Relaxed structures: NbV2MoO6

In NbV2MoO6, every O atom was replaced by S or Se. Each began in the structure of NbV2MoO6, and the atoms and the lattice relaxed within its symmetry.

NbV2MoO6 (R3), spin-polarized, relaxed in PBEsol (GPAW) (doubtful):
{"group": "R3", "cell": {"a": 4.827, "c": 15.227}, "sites": [["Mo", "3a", 0, 0, 0.1629], ["Nb", "3a", 0, 0, 0.3383], ["O", "9b", 0.0019, 0.6628, 0.2506], ["O", "9b", 0.0137, 0.3462, 0.4157], ["V", "3a", 0, 0, 0.6607], ["V", "3a", 0, 0, 0.839]]}

NbV2MoS6 (R3), spin-polarized, relaxed in PBEsol (GPAW):
{"group": "R3", "cell": {"a": 5.656, "c": 17.404}, "sites": [["Mo", "3a", 0, 0, 0.8317], ["Nb", "3a", 0, 0, 0.6675], ["S", "9b", 0.0003, 0.3359, 0.5824], ["S", "9b", 0.0207, 0.6837, 0.0845], ["V", "3a", 0, 0, 0.1663], ["V", "3a", 0, 0, 0.3337]]}

NbV2MoSe6 (R3), spin-polarized, unstable to distortion according to a learned potential, relaxed in PBEsol (GPAW):
{"group": "R3", "cell": {"a": 6.09, "c": 17.606}, "sites": [["Mo", "3a", 0, 0, 0.8285], ["Nb", "3a", 0, 0, 0.6699], ["Se", "9b", 0.0049, 0.3378, 0.5828], ["Se", "9b", 0.0226, 0.6862, 0.0845], ["V", "3a", 0, 0, 0.1676], ["V", "3a", 0, 0, 0.3319]]}
